Crystal record: CsAgPtF6 (P312)

This crystal was modelled from RbAgPtF6 (P312) by replacing Rb by Cs.

How was it computed?
Structure relaxed by r2SCAN in the program VASP. Also run on that structure: the hybrid HSE06 (VASP). Relaxed separately: PBEsol (VASP) and the machine-learned potential PET-MAD-S 1.6.

Computing times, on virtual CPUs of a shared AMD EPYC server
Method | k-points | One run
r2SCAN (VASP) | 5×5×5 | not given
PBEsol (VASP) | 5×5×5 | not given
rSCAN (Quantum ESPRESSO) | 5×5×5 | 6.9 min on 8 CPUs
DD-r2SCANH (VASP) | 3×3×3 | not given
HSE06 (VASP) | 3×3×3 | not given
PET-MAD-S 1.6 | n/a | under 1 s on 1 CPU
One run is the wall time to compute the 9-atom cell from scratch, at fixed geometry with those k-points, plus any analysis of its bands, orbitals and charges, which differs between methods. One run of DD-r2SCANH (VASP) leaves out the run for its permittivity. Semilocal runs correct the energies, forces and stresses of HSE06 (VASP) for a coarse k-mesh, and a single run's time leaves them out.

Spin-orbit coupling is left out of the properties listed below, though the crystal holds Pt. The HSE06 k-mesh is coarse, which can put its gap about 0.05 eV off.

What does the calculation predict?
Band gap (eV): r2SCAN gives 2.48, HSE06 gives 4.11, PBEsol gives 2.14
Formation energy (eV/atom): r2SCAN gives −1.893, PBEsol gives −1.694, PET-MAD-S 1.6 gives −1.915
Volume per atom (Å³): r2SCAN gives 21.11, PBEsol gives 20.73, PET-MAD-S 1.6 gives 21.40
Mean static permittivity: PBEsol gives 5.6
Bulk modulus (GPa): r2SCAN gives 24, PBEsol gives 24
Harmonic-mean electron mass (m_e): PBEsol gives 3.207

In r2SCAN the gap is direct; the valence edge is mainly Ag d; the conduction edge is mainly Pt d and F p. The hybrid DD-r2SCANH in the program VASP disagrees on the band gap, giving 6.75 eV. TASK in the program GPAW has no result, as it didn't converge within the allowed steps.

What is known of its stability?
At 0 K, PBEsol finds no imaginary vibration at the zone centre, though PET-MAD-S 1.6 finds almost no stiffness against one strain.

Where are the atoms?
The crystal is trigonal, P312 (No. 149), with a = 6.036 Å, c = 6.021 Å. Its sites are F 6l (0.6584, 0.0602, 0.319); Cs 1a (0, 0, 0); Ag 1d (1/3, 2/3, 1/2); Pt 1f (2/3, 1/3, 1/2). Cs has 6 F at 2.97 Å; Ag has 6 F at 2.45 Å; Pt has 6 F at 1.96 Å.